Relaxed structures: CuIrS2

Films of CuIrS2 with (11-20) faces were cut to different thicknesses. Each has the bulk's composition, and bare surfaces. Indices refer to the conventional cell of the ordered crystal (R-3m). The in-plane lattice was held at the bulk's, and all atoms relaxed.

CuIrS2 (R-3m), relaxed in r2SCAN:
{"group": "R-3m", "cell": {"a": 3.587, "c": 19.808}, "sites": [["Cu", "3a", 0, 0, 0], ["Ir", "3b", 0, 0, 0.5], ["S", "6c", 0, 0, 0.1079]]}

CuIrS2 (R-3m), relaxed in PBEsol:
{"group": "R-3m", "cell": {"a": 3.571, "c": 19.625}, "sites": [["Cu", "3a", 0, 0, 0], ["Ir", "3b", 0, 0, 0.5], ["S", "6c", 0, 0, 0.1085]]}

CuIrS2 (R-3m), relaxed in r2SCAN+SOC:
{"group": "R-3m", "cell": {"a": 3.589, "c": 19.828}, "sites": [["Cu", "3a", 0, 0, 0], ["Ir", "3b", 0, 0, 0.5], ["S", "6c", 0, 0, 0.1078]]}

The (11-20) surface of CuIrS2 (R-3m), 3.6 Å film, relaxed in r2SCAN:
8
Lattice="6.92 0.0096 0 -1.8676 5.9256 0 0 0 14.7857" pbc="T T F"
S 4.281 1.928 6.451
S 0.771 4.007 6.451
Cu -0.934 2.963 7.242
Ir 3.46 0.005 7.349
Ir 2.526 2.968 7.437
Cu 0 0 7.544
S 1.705 1.044 8.335
S 3.348 4.891 8.335

The (11-20) surface of CuIrS2 (R-3m), 3.6 Å film, relaxed in PBEsol:
8
Lattice="6.859 0 0 -1.8593 5.8993 0 0 0 14.7857" pbc="T T F"
S 4.243 1.909 6.45
S 0.757 3.99 6.45
Cu -0.93 2.95 7.25
Ir 3.43 0 7.353
Ir 2.5 2.95 7.432
Cu 0 0 7.536
S 1.686 1.04 8.336
S 3.313 4.859 8.336

The (11-20) surface of CuIrS2 (R-3m), 3.6 Å film, relaxed in r2SCAN+SOC:
8
Lattice="6.9263 0.0106 0 -1.8685 5.9283 0 0 0 14.7857" pbc="T T F"
S 4.295 1.923 6.449
S 0.762 4.016 6.449
Cu -0.934 2.964 7.234
Ir 3.463 0.005 7.362
Ir 2.529 2.969 7.424
Cu 0 0 7.552
S 1.697 1.051 8.336
S 3.361 4.887 8.336

The (11-20) surface of CuIrS2 (R-3m), 7.1 Å film, relaxed in r2SCAN:
16
Lattice="6.92 0.0096 0 -1.8676 5.9256 0 0 0 18.357" pbc="T T F"
S 4.063 2.26 6.599
S 0.989 3.675 6.599
Ir 3.46 0.005 6.699
Cu -0.934 2.963 7.168
S 2.042 0.673 8.319
Ir 2.526 2.968 8.279
S 3.01 5.263 8.319
Cu 0 0 8.497
Cu -0.934 2.963 9.86
S 3.944 2.3 10.038
S 1.108 3.635 10.038
Ir 3.46 0.005 10.078
Cu 0 0 11.189
Ir 2.526 2.968 11.658
S 1.923 0.712 11.758
S 3.129 5.223 11.758

The (11-20) surface of CuIrS2 (R-3m), 7.1 Å film, relaxed in PBEsol:
16
Lattice="6.859 0 0 -1.8593 5.8993 0 0 0 18.357" pbc="T T F"
S 4.027 2.231 6.62
S 0.973 3.668 6.62
Ir 3.43 0 6.708
Cu -0.93 2.95 7.213
S 2.028 0.667 8.332
Ir 2.5 2.95 8.281
S 2.972 5.232 8.332
Cu 0 0 8.537
Cu -0.93 2.95 9.82
S 3.902 2.282 10.025
S 1.098 3.617 10.025
Ir 3.43 0 10.076
Cu 0 0 11.144
Ir 2.5 2.95 11.649
S 1.903 0.719 11.737
S 3.097 5.181 11.737

The (11-20) surface of CuIrS2 (R-3m), 7.1 Å film, relaxed in r2SCAN+SOC:
16
Lattice="6.9263 0.0106 0 -1.8685 5.9283 0 0 0 18.357" pbc="T T F"
S 4.066 2.258 6.599
S 0.992 3.681 6.599
Ir 3.463 0.005 6.695
Cu -0.934 2.964 7.162
S 2.037 0.675 8.321
Ir 2.529 2.969 8.281
S 3.021 5.264 8.321
Cu 0 0 8.509
Cu -0.934 2.964 9.848
S 3.955 2.3 10.036
S 1.103 3.639 10.036
Ir 3.463 0.005 10.076
Cu 0 0 11.195
Ir 2.529 2.969 11.662
S 1.926 0.717 11.758
S 3.132 5.222 11.758

The (11-20) surface of CuIrS2 (R-3m), 10.7 Å film, relaxed in r2SCAN:
24
Lattice="6.92 0.0096 0 -1.8676 5.9256 0 0 0 21.9284" pbc="T T F"
S 4.049 2.269 6.567
S 1.004 3.666 6.567
Ir 3.46 0.005 6.683
Cu -0.934 2.963 7.099
Cu 0 0 8.13
S 2.046 0.677 8.298
Ir 2.526 2.968 8.263
S 3.006 5.259 8.298
Cu -0.934 2.963 9.83
Ir 3.46 0.005 10.074
S 3.956 2.326 10.06
S 1.096 3.609 10.06
S 2.03 0.646 11.868
Ir 2.526 2.968 11.855
S 3.023 5.289 11.868
Cu 0 0 12.098
S 3.94 2.296 13.63
S 1.112 3.639 13.63
Ir 3.46 0.005 13.666
Cu -0.934 2.963 13.798
Cu 0 0 14.83
Ir 2.526 2.968 15.245
S 1.938 0.703 15.362
S 3.115 5.232 15.362

The (11-20) surface of CuIrS2 (R-3m), 10.7 Å film, relaxed in PBEsol:
24
Lattice="6.859 0 0 -1.8593 5.8993 0 0 0 21.9284" pbc="T T F"
S 4.011 2.244 6.593
S 0.988 3.655 6.593
Ir 3.43 0 6.702
Cu -0.93 2.95 7.164
Cu 0 0 8.156
S 2.034 0.672 8.318
Ir 2.5 2.95 8.272
S 2.965 5.227 8.318
Cu -0.93 2.95 9.806
Ir 3.43 0 10.079
S 3.91 2.306 10.059
S 1.089 3.593 10.059
Ir 2.5 2.95 11.849
S 2.019 0.644 11.87
S 2.981 5.256 11.87
Cu 0 0 12.122
S 3.895 2.277 13.61
S 1.105 3.622 13.61
Ir 3.43 0 13.656
Cu -0.93 2.95 13.773
Cu 0 0 14.764
Ir 2.5 2.95 15.226
S 1.918 0.706 15.336
S 3.082 5.194 15.336

The (11-20) surface of CuIrS2 (R-3m), 10.7 Å film, relaxed in r2SCAN+SOC:
24
Lattice="6.9263 0.0106 0 -1.8685 5.9283 0 0 0 21.9284" pbc="T T F"
S 4.053 2.267 6.568
S 1.005 3.672 6.568
Ir 3.463 0.005 6.678
Cu -0.934 2.964 7.098
Cu 0 0 8.143
S 2.042 0.678 8.3
Ir 2.529 2.969 8.263
S 3.016 5.261 8.3
Cu -0.934 2.964 9.826
Ir 3.463 0.005 10.072
S 3.962 2.328 10.059
S 1.096 3.611 10.059
S 2.03 0.647 11.869
Ir 2.529 2.969 11.856
S 3.028 5.292 11.869
Cu 0 0 12.102
S 3.95 2.296 13.628
S 1.108 3.642 13.628
Ir 3.463 0.005 13.665
Cu -0.934 2.964 13.785
Cu 0 0 14.83
Ir 2.529 2.969 15.251
S 1.939 0.708 15.36
S 3.119 5.231 15.36

The (11-20) surface of CuIrS2 (R-3m), 14.3 Å film, relaxed in r2SCAN:
32
Lattice="6.92 0.0096 0 -1.8676 5.9256 0 0 0 25.4997" pbc="T T F"
S 4.049 2.27 6.557
S 1.003 3.666 6.557
Ir 3.46 0.005 6.675
Cu -0.934 2.963 7.091
Cu 0 0 8.15
S 2.049 0.677 8.291
Ir 2.526 2.968 8.255
S 3.003 5.258 8.291
Cu -0.934 2.963 9.835
Ir 3.46 0.005 10.063
S 3.955 2.33 10.055
S 1.097 3.605 10.055
Cu 0 0 11.825
Ir 2.526 2.968 11.848
S 2.037 0.646 11.853
S 3.016 5.289 11.853
S 3.95 2.326 13.646
S 1.103 3.609 13.646
Ir 3.46 0.005 13.652
Cu -0.934 2.963 13.675
S 2.031 0.642 15.445
Ir 2.526 2.968 15.437
S 3.021 5.293 15.445
Cu 0 0 15.665
Ir 3.46 0.005 17.245
S 3.937 2.295 17.208
S 1.115 3.64 17.208
Cu -0.934 2.963 17.35
Cu 0 0 18.408
Ir 2.526 2.968 18.825
S 1.937 0.703 18.942
S 3.116 5.232 18.942

The (11-20) surface of CuIrS2 (R-3m), 14.3 Å film, relaxed in PBEsol:
32
Lattice="6.859 0 0 -1.8593 5.8993 0 0 0 25.4997" pbc="T T F"
S 4.013 2.244 6.592
S 0.986 3.655 6.592
Ir 3.43 0 6.702
Cu -0.93 2.95 7.169
Cu 0 0 8.201
S 2.037 0.673 8.319
Ir 2.5 2.95 8.272
S 2.962 5.227 8.319
Cu -0.93 2.95 9.821
Ir 3.43 0 10.074
S 3.908 2.311 10.063
S 1.092 3.589 10.063
Cu 0 0 11.818
Ir 2.5 2.95 11.849
S 2.027 0.643 11.859
S 2.972 5.256 11.859
S 3.902 2.306 13.641
S 1.098 3.593 13.641
Ir 3.43 0 13.651
Cu -0.93 2.95 13.682
S 2.021 0.639 15.437
Ir 2.5 2.95 15.426
S 2.979 5.26 15.437
Cu 0 0 15.678
Ir 3.43 0 17.228
S 3.892 2.277 17.18
S 1.108 3.622 17.18
Cu -0.93 2.95 17.299
Cu 0 0 18.33
Ir 2.5 2.95 18.798
S 1.916 0.705 18.907
S 3.084 5.194 18.907

The (11-20) surface of CuIrS2 (R-3m), 14.3 Å film, relaxed in r2SCAN+SOC:
32
Lattice="6.9263 0.0106 0 -1.8685 5.9283 0 0 0 25.4997" pbc="T T F"
S 4.054 2.267 6.559
S 1.004 3.672 6.559
Ir 3.463 0.005 6.668
Cu -0.934 2.964 7.09
Cu 0 0 8.165
S 2.044 0.679 8.292
Ir 2.529 2.969 8.254
S 3.013 5.26 8.292
Cu -0.934 2.964 9.83
Ir 3.463 0.005 10.061
S 3.961 2.332 10.053
S 1.097 3.607 10.053
Cu 0 0 11.824
Ir 2.529 2.969 11.848
S 2.037 0.646 11.853
S 3.021 5.293 11.853
S 3.955 2.329 13.647
S 1.103 3.61 13.647
Ir 3.463 0.005 13.652
Cu -0.934 2.964 13.676
S 2.031 0.643 15.446
Ir 2.529 2.969 15.439
S 3.026 5.296 15.446
Cu 0 0 15.669
Ir 3.463 0.005 17.246
S 3.948 2.296 17.207
S 1.11 3.643 17.207
Cu -0.934 2.964 17.335
Cu 0 0 18.41
Ir 2.529 2.969 18.832
S 1.938 0.708 18.941
S 3.12 5.231 18.941
